Trigonal BaPtTeO6 from first principles

The starting structure is a calculated one, made by putting other elements into a structure from the Materials Project or the Crystallography Open Database and relaxing it with the learned potential PET-OMat.

How was it computed?
The DFT code relaxed the cell in HSE06, with the DFT code's soft PAW datasets, plane waves to 420 eV, Gaussian smearing of 0.02 eV. A copy was also relaxed with r2SCAN, the machine-learned potential SevenNet-l3i5 and r2SCAN+rVV10.

Computing times, on virtual CPUs of a shared AMD EPYC server
Method | k-points | One run
HSE06 | 6×6×4 | 85 s on 2 CPUs
r2SCAN | 6×6×4 | 37 s on 1 CPU
r2SCAN+rVV10 | 6×6×4 | 33 s on 1 CPU
HISS | 4×4×3 | 75 s on 1 CPU
SevenNet-l3i5 | n/a | under 1 s on 1 CPU
One run is the wall time to compute the 9-atom cell from scratch, at fixed geometry with those k-points, plus any analysis of its bands, orbitals and charges, which differs between methods. Semilocal runs correct the energies, forces and stresses of HISS for a coarse k-mesh, and a single run's time leaves them out.

Spin-orbit coupling is left out of the properties listed below, though the crystal holds Pt and Te.

What does the calculation predict?
Property | HSE06 | r2SCAN | SevenNet-l3i5 | r2SCAN+rVV10
Band gap (eV) | 4.04 | 2.62 | n/a | 2.65
Formation energy (eV/atom) | −1.438 | −1.561 | −1.382 | −1.603
Volume per atom (Å³) | 15.35 | 15.50 | 16.00 | 15.31
Bulk modulus (GPa) | n/a | n/a | 89 | n/a
Harmonic-mean electron mass (m_e) | n/a | 1.450 | n/a | 1.463
Shear modulus (GPa) | n/a | n/a | 31 | n/a

What is known of its stability?
At 0 K, PBEsol in a DFT program finds no imaginary vibration at the zone centre.

Where are the atoms?
The crystal is trigonal, P312 (No. 149), with a = 5.235 Å, c = 5.821 Å. Its sites are O 6l (0.6321, 0.0098, 0.315); Te 1f (2/3, 1/3, 1/2); Ba 1a (0, 0, 0); Pt 1d (1/3, 2/3, 1/2). Ba has 6 O at 2.68 Å; Te has 6 O at 1.94 Å; Pt has 6 O at 2.01 Å.